Relaxed structures: BaGaSnSb3

In BaGaSnSb3, a fraction x of the Sn atoms was replaced by Ge. Every composition used one cell of 12 atoms with 2 of these sites, and the atoms and the lattice relaxed.

BaGaSnSb3 (P21/m), relaxed in r2SCAN (VASP):
{"group": "P2_1/m", "cell": {"a": 9.239, "b": 4.515, "c": 9.717, "beta": 95.87}, "sites": [["Ba", "2e", 0.1887, 0.75, 0.2634], ["Ga", "2e", 0.1501, 0.25, 0.534], ["Sb", "2e", 0.0902, 0.75, 0.6743], ["Sb", "2e", 0.2998, 0.25, 0.0225], ["Sb", "2e", 0.4484, 0.25, 0.5801], ["Sn", "2e", 0.3894, 0.75, 0.8575]]}

BaGaSnSb3 (P21/m), relaxed in PBEsol (GPAW):
{"group": "P2_1/m", "cell": {"a": 9.176, "b": 4.493, "c": 9.242, "beta": 96.06}, "sites": [["Ba", "2e", 0.1933, 0.75, 0.264], ["Ga", "2e", 0.1432, 0.25, 0.5373], ["Sb", "2e", 0.0891, 0.75, 0.6868], ["Sb", "2e", 0.2912, 0.25, 0.0095], ["Sb", "2e", 0.4449, 0.25, 0.5827], ["Sn", "2e", 0.4037, 0.75, 0.8496]]}

BaGaSnSb3 (P21/m), relaxed in GAM (VASP):
{"group": "P2_1/m", "cell": {"a": 9.559, "b": 4.591, "c": 10.488, "beta": 95.11}, "sites": [["Ba", "2e", 0.2031, 0.75, 0.3024], ["Ga", "2e", 0.1333, 0.25, 0.5377], ["Sb", "2e", 0.0887, 0.75, 0.6822], ["Sb", "2e", 0.3227, 0.25, 0.0691], ["Sb", "2e", 0.4425, 0.25, 0.5693], ["Sn", "2e", 0.3619, 0.75, 0.8948]]}

Ba2Ga2SnGeSb6 (Pm), relaxed in PBEsol (GPAW):
{"group": "Pm", "cell": {"a": 9.058, "b": 4.449, "c": 9.186, "beta": 96.84}, "sites": [["Ba", "1a", 0.2599, 0, 0.2055], ["Ba", "1b", 0.744, 0.5, 0.8223], ["Ga", "1a", 0.4573, 0, 0.862], ["Ga", "1b", 0.5326, 0.5, 0.1524], ["Ge", "1a", 0.8541, 0, 0.3872], ["Sb", "1a", 0.4364, 0, 0.5606], ["Sb", "1a", 0.6848, 0, 0.0969], ["Sb", "1a", 0.9759, 0, 0.6762], ["Sb", "1b", 0.3011, 0.5, 0.9141], ["Sb", "1b", 0.608, 0.5, 0.4527], ["Sb", "1b", 0.9928, 0.5, 0.2827], ["Sn", "1b", 0.1531, 0.5, 0.5873]]}

Ba2Ga2SnGeSb6 (Pm), relaxed in GAM (VASP):
{"group": "Pm", "cell": {"a": 9.547, "b": 4.519, "c": 10.417, "beta": 96.66}, "sites": [["Ba", "1a", 0.8127, 0, 0.7058], ["Ba", "1b", 0.2011, 0.5, 0.2919], ["Ga", "1a", 0.1452, 0, 0.5503], ["Ga", "1b", 0.8631, 0.5, 0.4725], ["Ge", "1b", 0.3525, 0.5, 0.8994], ["Sb", "1a", 0.3127, 0, 0.0508], ["Sb", "1a", 0.4502, 0, 0.563], ["Sb", "1a", 0.9192, 0, 0.3291], ["Sb", "1b", 0.1111, 0.5, 0.7038], ["Sb", "1b", 0.5547, 0.5, 0.4176], ["Sb", "1b", 0.6469, 0.5, 0.9159], ["Sn", "1a", 0.6307, 0, 0.0999]]}

BaGaGeSb3 (P21/m), relaxed in PBEsol (GPAW) (doubtful: it relaxed to a cell whose proportions differ from the given one's by over 8%):
{"group": "P2_1/m", "cell": {"a": 8.734, "b": 4.407, "c": 9.348, "beta": 98.31}, "sites": [["Ba", "2e", 0.257, 0.25, 0.1918], ["Ga", "2e", 0.4575, 0.25, 0.8567], ["Ge", "2e", 0.1498, 0.75, 0.6035], ["Sb", "2e", 0.0108, 0.75, 0.3196], ["Sb", "2e", 0.2964, 0.75, 0.9091], ["Sb", "2e", 0.4103, 0.25, 0.555]]}
